Relaxed structures: BiZnPTe

Biaxial strain was applied to BiZnPTe in the (0001) plane. Positive strain is tensile. Indices refer to the conventional cell of the ordered crystal (R-3m). The atoms and the rest of the lattice relaxed, so that the only stress is the imposed one.

BiZnPTe (R-3m), relaxed in HSE06+D3 (VASP):
{"group": "R-3m", "cell": {"a": 4.132, "c": 41.789}, "sites": [["Bi", "6c", 0, 0, 0.0844], ["P", "6c", 0, 0, 0.3715], ["Te", "6c", 0, 0, 0.206], ["Zn", "6c", 0, 0, 0.3115]]}

BiZnPTe (R-3m), -1% biaxial strain in the (0001) plane, relaxed in HSE06+D3 (VASP):
{"group": "R-3m", "cell": {"a": 4.089, "c": 42.037}, "sites": [["Bi", "6c", 0, 0, 0.0845], ["P", "6c", 0, 0, 0.3716], ["Te", "6c", 0, 0, 0.2056], ["Zn", "6c", 0, 0, 0.3116]]}

BiZnPTe (R-3m), -1% biaxial strain in the (0001) plane, relaxed in rev-vdW-DF2 (VASP):
{"group": "R-3m", "cell": {"a": 4.117, "c": 42.125}, "sites": [["Bi", "6c", 0, 0, 0.0852], ["P", "6c", 0, 0, 0.3717], ["Te", "6c", 0, 0, 0.204], ["Zn", "6c", 0, 0, 0.3112]]}

BiZnPTe (R-3m), -1% biaxial strain in the (0001) plane, relaxed in r2SCAN+D3(BJ) (VASP):
{"group": "R-3m", "cell": {"a": 4.085, "c": 42.236}, "sites": [["Bi", "6c", 0, 0, 0.0845], ["P", "6c", 0, 0, 0.371], ["Te", "6c", 0, 0, 0.2053], ["Zn", "6c", 0, 0, 0.3116]]}

BiZnPTe (R-3m), -0.5% biaxial strain in the (0001) plane, relaxed in HSE06+D3 (VASP):
{"group": "R-3m", "cell": {"a": 4.11, "c": 41.903}, "sites": [["Bi", "6c", 0, 0, 0.0845], ["P", "6c", 0, 0, 0.3716], ["Te", "6c", 0, 0, 0.2058], ["Zn", "6c", 0, 0, 0.3116]]}

BiZnPTe (R-3m), -0.5% biaxial strain in the (0001) plane, relaxed in rev-vdW-DF2 (VASP):
{"group": "R-3m", "cell": {"a": 4.138, "c": 41.975}, "sites": [["Bi", "6c", 0, 0, 0.0852], ["P", "6c", 0, 0, 0.3717], ["Te", "6c", 0, 0, 0.2041], ["Zn", "6c", 0, 0, 0.3112]]}

BiZnPTe (R-3m), -0.5% biaxial strain in the (0001) plane, relaxed in r2SCAN+D3(BJ) (VASP):
{"group": "R-3m", "cell": {"a": 4.106, "c": 42.104}, "sites": [["Bi", "6c", 0, 0, 0.0845], ["P", "6c", 0, 0, 0.371], ["Te", "6c", 0, 0, 0.2054], ["Zn", "6c", 0, 0, 0.3116]]}

BiZnPTe (R-3m), +0.5% biaxial strain in the (0001) plane, relaxed in HSE06+D3 (VASP):
{"group": "R-3m", "cell": {"a": 4.151, "c": 41.68}, "sites": [["Bi", "6c", 0, 0, 0.0844], ["P", "6c", 0, 0, 0.3716], ["Te", "6c", 0, 0, 0.2061], ["Zn", "6c", 0, 0, 0.3115]]}

BiZnPTe (R-3m), +0.5% biaxial strain in the (0001) plane, relaxed in rev-vdW-DF2 (VASP):
{"group": "R-3m", "cell": {"a": 4.179, "c": 41.677}, "sites": [["Bi", "6c", 0, 0, 0.0851], ["P", "6c", 0, 0, 0.3717], ["Te", "6c", 0, 0, 0.2043], ["Zn", "6c", 0, 0, 0.311]]}

BiZnPTe (R-3m), +0.5% biaxial strain in the (0001) plane, relaxed in r2SCAN+D3(BJ) (VASP):
{"group": "R-3m", "cell": {"a": 4.147, "c": 41.823}, "sites": [["Bi", "6c", 0, 0, 0.0844], ["P", "6c", 0, 0, 0.3711], ["Te", "6c", 0, 0, 0.2056], ["Zn", "6c", 0, 0, 0.3115]]}

BiZnPTe (R-3m), +1% biaxial strain in the (0001) plane, relaxed in HSE06+D3 (VASP):
{"group": "R-3m", "cell": {"a": 4.172, "c": 41.557}, "sites": [["Bi", "6c", 0, 0, 0.0843], ["P", "6c", 0, 0, 0.3716], ["Te", "6c", 0, 0, 0.2062], ["Zn", "6c", 0, 0, 0.3115]]}

BiZnPTe (R-3m), +1% biaxial strain in the (0001) plane, relaxed in rev-vdW-DF2 (VASP):
{"group": "R-3m", "cell": {"a": 4.2, "c": 41.525}, "sites": [["Bi", "6c", 0, 0, 0.0851], ["P", "6c", 0, 0, 0.3717], ["Te", "6c", 0, 0, 0.2044], ["Zn", "6c", 0, 0, 0.311]]}

BiZnPTe (R-3m), +1% biaxial strain in the (0001) plane, relaxed in r2SCAN+D3(BJ) (VASP):
{"group": "R-3m", "cell": {"a": 4.168, "c": 41.687}, "sites": [["Bi", "6c", 0, 0, 0.0844], ["P", "6c", 0, 0, 0.3711], ["Te", "6c", 0, 0, 0.2058], ["Zn", "6c", 0, 0, 0.3115]]}

BiZnPTe (R-3m), +1% biaxial strain in the (0001) plane, other dimensions held, relaxed in HSE06+D3 (VASP):
{"group": "R-3m", "cell": {"a": 4.172, "c": 41.798}, "sites": [["Bi", "6c", 0, 0, 0.084], ["P", "6c", 0, 0, 0.3714], ["Te", "6c", 0, 0, 0.2068], ["Zn", "6c", 0, 0, 0.3116]]}

BiZnPTe (R-3m), +1% biaxial strain in the (0001) plane, other dimensions held, relaxed in rev-vdW-DF2 (VASP):
{"group": "R-3m", "cell": {"a": 4.2, "c": 41.829}, "sites": [["Bi", "6c", 0, 0, 0.0848], ["P", "6c", 0, 0, 0.3715], ["Te", "6c", 0, 0, 0.205], ["Zn", "6c", 0, 0, 0.3111]]}

BiZnPTe (R-3m), +1% biaxial strain in the (0001) plane, other dimensions held, relaxed in r2SCAN+D3(BJ) (VASP):
{"group": "R-3m", "cell": {"a": 4.168, "c": 41.963}, "sites": [["Bi", "6c", 0, 0, 0.084], ["P", "6c", 0, 0, 0.3709], ["Te", "6c", 0, 0, 0.2063], ["Zn", "6c", 0, 0, 0.3115]]}
